Ir3Co5 (Pmm2)

Ir3Co5 was derived from Rh3Co5 (Pmm2; itself made from Co by substitution) by replacing Rh by Ir.

PBEsol: plane-wave DFT (VASP), gave the structure
MACE-MPA-0: machine-learned potential, relaxed for itself
r2SCAN: meta-GGA DFT (VASP), at the PBEsol geometry
BEEF-vdW: plane-wave DFT (VASP), at the PBEsol geometry

Computing times, on virtual CPUs of a shared Intel Xeon server
Method | k-points | One run
PBEsol (VASP) | 15×5×9 | not given
BEEF-vdW (VASP) | 15×5×9 | not given
r2SCAN (VASP) | 15×5×9 | not given
MACE-MPA-0 | n/a | under 1 s on 1 CPU
PBEsol+DMFT (w2dynamics) | 14×8×4 | 11 min on 16 CPUs
One run is the wall time to compute the 8-atom cell from scratch, at fixed geometry with those k-points, plus any analysis of its bands, orbitals and charges, which differs between methods. DMFT's k-points and times are for primitive cells, which can have fewer atoms, and one run covers its bands and all the iterations of its loop.

BEEF-vdW is a GGA with nonlocal correlation for dispersion forces, fitted with surface chemistry in mind. The density of states is a broadened average over interpolated bands, and can be 20% or more from the value at the Fermi level itself. Bulk Ir3Co5 was computed with parallel spins. At its relaxed geometry under PBEsol, one antiparallel start ends about 90 meV per magnetic atom higher, and no other order was tried.

The crystal is orthorhombic (Pmm2). Its primitive cell in extended XYZ format, in Å:
8
Lattice="2.6128 0 0 0 8.2027 0 0 0 4.3982" pbc="T T T"
Co 1.306 0 2.969
Co 0 1.995 3.664
Co 0 6.208 3.664
Co 0 0 0.707
Co 0 4.101 0.731
Ir 1.306 4.101 2.99
Ir 1.306 2.014 1.434
Ir 1.306 6.189 1.434

Formation energy (eV/atom): PBEsol gives 0.020, MACE-MPA-0 gives 0.026
Spin moment per atom (μB): PBEsol gives 0.84, r2SCAN gives 1.31, BEEF-vdW gives 0.93
Volume per atom (Å³): PBEsol gives 11.78, MACE-MPA-0 gives 12.37
Bulk modulus (GPa): MACE-MPA-0 gives 249
Density of states at E_F (states/eV per atom): PBEsol gives 1.22, r2SCAN gives 0.97, BEEF-vdW gives 1.23

It has no band gap in PBEsol, and the states at the Fermi level are mainly Co d and Ir d. In Quantum ESPRESSO, PBEsol gives a spin moment per atom of 0.94 μB. Dynamical mean-field theory (PBEsol+DMFT in w2dynamics; U = 7.3 eV and J = 0.88 eV on Co d) describes the paramagnet at 600 K. Such results depend on U and J. The paramagnet is a Fermi liquid. It has a mass enhancement of 1.8 and unscreened d moments of up to 0.9 μB.

At 0 K, MACE-MPA-0 finds no imaginary vibration in a supercell of 64 atoms.